Relaxed structures: Sc3SnO

In Sc3SnO, a fraction x of the Sn atoms was replaced by Si. Every composition used one cell of 10 atoms with 2 of these sites, and the atoms and the lattice relaxed.

Sc3SnO (Pm-3m), relaxed in rMS-RPBEl (VASP):
{"group": "Pm-3m", "cell": {"a": 4.472}, "sites": [["O", "1b", 0.5, 0.5, 0.5], ["Sc", "3c", 0, 0.5, 0.5], ["Sn", "1a", 0, 0, 0]]}

Sc3SnO (Pm-3m), relaxed in HSE12s (our DFT code):
{"group": "Pm-3m", "cell": {"a": 4.428}, "sites": [["O", "1b", 0.5, 0.5, 0.5], ["Sc", "3c", 0, 0.5, 0.5], ["Sn", "1a", 0, 0, 0]]}

Sc3SnO (Pm-3m), relaxed in WC (SIESTA):
{"group": "Pm-3m", "cell": {"a": 4.408}, "sites": [["O", "1b", 0.5, 0.5, 0.5], ["Sc", "3c", 0, 0.5, 0.5], ["Sn", "1a", 0, 0, 0]]}

Sc6SnSiO2 (Fm-3m), relaxed in PBEsol (our DFT code):
{"group": "Fm-3m", "cell": {"a": 8.665}, "sites": [["O", "8c", 0.25, 0.25, 0.25], ["Sc", "24d", 0, 0.25, 0.25], ["Si", "4a", 0, 0, 0], ["Sn", "4b", 0, 0, 0.5]]}

Sc6SnSiO2 (Fm-3m), relaxed in LDA (VASP):
{"group": "Fm-3m", "cell": {"a": 8.587}, "sites": [["O", "8c", 0.25, 0.25, 0.25], ["Sc", "24d", 0, 0.25, 0.25], ["Si", "4a", 0, 0, 0], ["Sn", "4b", 0, 0, 0.5]]}

Sc6SnSiO2 (Fm-3m), relaxed in rMS-RPBEl (VASP):
{"group": "Fm-3m", "cell": {"a": 8.822}, "sites": [["O", "8c", 0.25, 0.25, 0.25], ["Sc", "24d", 0, 0.25, 0.25], ["Si", "4a", 0, 0, 0], ["Sn", "4b", 0, 0, 0.5]]}

Sc6SnSiO2 (Fm-3m), relaxed in HSE06 (our DFT code):
{"group": "Fm-3m", "cell": {"a": 8.728}, "sites": [["O", "8c", 0.25, 0.25, 0.25], ["Sc", "24d", 0, 0.25, 0.25], ["Si", "4a", 0, 0, 0], ["Sn", "4b", 0, 0, 0.5]]}

Sc6SnSiO2 (Fm-3m), relaxed in HSE12s (our DFT code):
{"group": "Fm-3m", "cell": {"a": 8.725}, "sites": [["O", "8c", 0.25, 0.25, 0.25], ["Sc", "24d", 0, 0.25, 0.25], ["Si", "4a", 0, 0, 0], ["Sn", "4b", 0, 0, 0.5]]}

Sc6SnSiO2 (Fm-3m), relaxed in WC (SIESTA):
{"group": "Fm-3m", "cell": {"a": 8.694}, "sites": [["O", "8c", 0.25, 0.25, 0.25], ["Sc", "24d", 0, 0.25, 0.25], ["Si", "4a", 0, 0, 0], ["Sn", "4b", 0, 0, 0.5]]}

Sc3SiO (Pm-3m), relaxed in r2SCAN (our DFT code):
{"group": "Pm-3m", "cell": {"a": 4.302}, "sites": [["O", "1b", 0.5, 0.5, 0.5], ["Sc", "3c", 0, 0.5, 0.5], ["Si", "1a", 0, 0, 0]]}

Sc3SiO (Pm-3m), relaxed in PBEsol (our DFT code):
{"group": "Pm-3m", "cell": {"a": 4.267}, "sites": [["O", "1b", 0.5, 0.5, 0.5], ["Sc", "3c", 0, 0.5, 0.5], ["Si", "1a", 0, 0, 0]]}

Sc3SiO (Pm-3m), relaxed in rMS-RPBEl (VASP):
{"group": "Pm-3m", "cell": {"a": 4.348}, "sites": [["O", "1b", 0.5, 0.5, 0.5], ["Sc", "3c", 0, 0.5, 0.5], ["Si", "1a", 0, 0, 0]]}

Sc3SiO (Pm-3m), relaxed in HSE06 (our DFT code):
{"group": "Pm-3m", "cell": {"a": 4.295}, "sites": [["O", "1b", 0.5, 0.5, 0.5], ["Sc", "3c", 0, 0.5, 0.5], ["Si", "1a", 0, 0, 0]]}

Sc3SiO (Pm-3m), relaxed in HSE12s (our DFT code):
{"group": "Pm-3m", "cell": {"a": 4.293}, "sites": [["O", "1b", 0.5, 0.5, 0.5], ["Sc", "3c", 0, 0.5, 0.5], ["Si", "1a", 0, 0, 0]]}

Sc3SiO (Pm-3m), relaxed in WC (SIESTA):
{"group": "Pm-3m", "cell": {"a": 4.281}, "sites": [["O", "1b", 0.5, 0.5, 0.5], ["Sc", "3c", 0, 0.5, 0.5], ["Si", "1a", 0, 0, 0]]}
